Relaxed structures: MgTiF6

In MgTiF6, one Mg atom in 4 was replaced by Zn, In or Bi. All runs used one cell of 32 atoms, in which the atoms and the lattice relaxed.

MgTiF6 (Fm-3m), relaxed in r2SCAN+D3(BJ):
{"group": "Fm-3m", "cell": {"a": 7.671}, "sites": [["F", "24e", 0, 0, 0.2569], ["Mg", "4a", 0, 0, 0], ["Ti", "4b", 0, 0, 0.5]]}

Zn substituting for Mg in MgTiF6 (Fm-3m), 1 in 4, relaxed in r2SCAN:
{"group": "Pm-3m", "cell": {"a": 7.707}, "sites": [["F", "6e", 0, 0, 0.2586], ["F", "6f", 0.2574, 0.5, 0.5], ["F", "12h", 0, 0.2427, 0.5], ["Mg", "3c", 0, 0.5, 0.5], ["Ti", "1b", 0.5, 0.5, 0.5], ["Ti", "3d", 0, 0, 0.5], ["Zn", "1a", 0, 0, 0]]}

Zn substituting for Mg in MgTiF6 (Fm-3m), 1 in 4, relaxed in PBEsol:
{"group": "Pm-3m", "cell": {"a": 7.721}, "sites": [["F", "6e", 0, 0, 0.259], ["F", "6f", 0.2581, 0.5, 0.5], ["F", "12h", 0, 0.242, 0.5], ["Mg", "3c", 0, 0.5, 0.5], ["Ti", "1b", 0.5, 0.5, 0.5], ["Ti", "3d", 0, 0, 0.5], ["Zn", "1a", 0, 0, 0]]}

Zn substituting for Mg in MgTiF6 (Fm-3m), 1 in 4, relaxed in r2SCAN+D3(BJ):
{"group": "Pm-3m", "cell": {"a": 7.69}, "sites": [["F", "6e", 0, 0, 0.2584], ["F", "6f", 0.2572, 0.5, 0.5], ["F", "12h", 0, 0.2429, 0.5], ["Mg", "3c", 0, 0.5, 0.5], ["Ti", "1b", 0.5, 0.5, 0.5], ["Ti", "3d", 0, 0, 0.5], ["Zn", "1a", 0, 0, 0]]}

In substituting for Mg in MgTiF6 (Fm-3m), 1 in 4, spin-polarized, relaxed in r2SCAN:
32
Lattice="0.1536 -7.5288 -0.1543 -0.1537 0.1543 7.5284 -7.5279 0.1536 0.1537" pbc="T T T"
In 0.14 -7.524 -0.144
Ti -3.624 -7.447 -0.067
Ti 0.064 -3.759 -0.066
Mg -3.7 -3.682 0.01
F -3.272 -5.625 0.244
F -5.645 -4.083 0.27
F -6.998 -1.795 0.562
F -1.967 -0.392 0.557
F -0.247 -4.111 1.755
F -3.495 -3.366 1.945
F -4.256 -0.1 1.907
F -6.989 -6.825 1.964
F -1.758 -7.135 3.267
F -0.273 -1.738 3.297
F -4.018 -5.435 3.493
F -5.607 -3.322 3.534
Ti 0.064 -7.446 3.621
Mg -3.7 -7.37 3.697
Mg -0.013 -3.682 3.698
Ti -3.777 -3.605 3.775
F -1.947 -3.888 4.015
F -3.536 -1.775 4.057
F -7.281 -5.473 4.252
F -5.796 -0.075 4.282
F -3.298 -7.11 5.642
F -4.059 -3.845 5.605
F -0.566 -0.385 5.585
F -7.308 -3.099 5.794
F -5.587 -6.819 6.992
F -0.557 -5.415 6.988
F -1.91 -3.128 7.279
F -4.283 -1.586 7.306

In substituting for Mg in MgTiF6 (Fm-3m), 1 in 4, spin-polarized, relaxed in PBEsol:
32
Lattice="0.0575 -7.6607 -0.0569 -0.0583 0.0569 7.6607 -7.6607 0.0575 0.0583" pbc="T T T"
In 0.044 -7.656 -0.046
Ti -3.786 -7.627 -0.017
F -5.8 -4.153 0.04
Mg -3.815 -3.797 0.011
Ti 0.015 -3.825 -0.018
F -3.457 -5.778 0.074
F -7.218 -1.934 0.429
F -2.01 -0.357 0.468
F -0.078 -4.153 1.831
F -4.23 0.035 1.885
F -7.258 -7.144 2.009
F -3.801 -3.728 1.979
F -1.833 -7.534 3.458
F -0.043 -1.812 3.457
Mg -3.815 -7.599 3.813
Ti 0.015 -7.627 3.784
F -3.886 -5.631 3.8
Ti -3.844 -3.768 3.842
Mg -0.014 -3.797 3.813
F -5.707 -3.725 3.8
F -1.981 -3.812 3.883
F -3.802 -1.905 3.883
F -7.645 -5.725 4.227
F -5.855 -0.002 4.226
F -3.887 -3.808 5.705
F -0.43 -0.392 5.675
F -3.458 -7.571 5.798
F -7.61 -3.384 5.853
F -5.678 -7.179 7.215
F -0.47 -5.602 7.255
F -1.888 -3.383 7.643
F -4.231 -1.758 7.609

In substituting for Mg in MgTiF6 (Fm-3m), 1 in 4, spin-polarized, relaxed in r2SCAN+D3(BJ):
32
Lattice="0.2222 -7.4219 -0.2225 -0.2219 0.2226 7.4216 -7.4223 0.2222 0.2219" pbc="T T T"
In 0.209 -7.417 -0.212
Ti -3.502 -7.305 -0.101
Ti 0.098 -3.706 -0.101
Mg -3.613 -3.595 0.01
F -3.13 -5.507 0.303
F -5.53 -4.021 0.369
F -1.941 -0.416 0.618
F -6.828 -1.7 0.655
F -0.307 -4.079 1.697
F -6.793 -6.584 1.938
F -3.346 -3.18 1.919
F -4.262 -0.131 1.916
F -1.7 -6.899 3.128
F -0.374 -1.678 3.181
F -4.03 -5.286 3.343
F -5.527 -3.103 3.417
Ti 0.098 -7.305 3.499
Mg -3.613 -7.194 3.61
Mg -0.013 -3.594 3.61
Ti -3.724 -3.483 3.721
F -1.921 -3.864 4.025
F -3.419 -1.681 4.1
F -7.075 -5.289 4.262
F -5.748 -0.068 4.315
F -3.186 -6.836 5.527
F -4.103 -3.787 5.524
F -0.655 -0.383 5.505
F -7.142 -2.887 5.745
F -5.508 -6.551 6.824
F -0.62 -5.266 6.787
F -1.918 -2.945 7.074
F -4.318 -1.459 7.139

Bi substituting for Mg in MgTiF6 (Fm-3m), 1 in 4, spin-polarized, relaxed in r2SCAN:
{"group": "R-3", "cell": {"a": 10.424, "c": 13.835}, "sites": [["Bi", "3a", 0, 0, 0], ["F", "18f", 0.0027, 0.2068, 0.24], ["F", "18f", 0.0075, 0.1735, 0.9016], ["F", "18f", 0.0242, 0.3826, 0.4043], ["F", "18f", 0.0552, 0.89, 0.4214], ["Mg", "9e", 0, 0.5, 0], ["Ti", "3b", 0, 0, 0.5], ["Ti", "9d", 0, 0.5, 0.5]]}

Bi substituting for Mg in MgTiF6 (Fm-3m), 1 in 4, spin-polarized, relaxed in PBEsol:
{"group": "R-3", "cell": {"a": 10.705, "c": 13.674}, "sites": [["Bi", "3a", 0, 0, 0], ["F", "18f", 0.0066, 0.2201, 0.2347], ["F", "18f", 0.0167, 0.1751, 0.9033], ["F", "18f", 0.0277, 0.2958, 0.7346], ["F", "18f", 0.0757, 0.9116, 0.4207], ["Mg", "9e", 0, 0.5, 0], ["Ti", "3b", 0, 0, 0.5], ["Ti", "9d", 0, 0.5, 0.5]]}

Bi substituting for Mg in MgTiF6 (Fm-3m), 1 in 4, spin-polarized, relaxed in r2SCAN+D3(BJ):
{"group": "R-3", "cell": {"a": 10.18, "c": 13.909}, "sites": [["Bi", "3a", 0, 0, 0], ["F", "18f", 0.0004, 0.1732, 0.901], ["F", "18f", 0.0004, 0.1974, 0.2425], ["F", "18f", 0.015, 0.3724, 0.4059], ["F", "18f", 0.0427, 0.8771, 0.4216], ["Mg", "9e", 0, 0.5, 0], ["Ti", "3b", 0, 0, 0.5], ["Ti", "9d", 0, 0.5, 0.5]]}
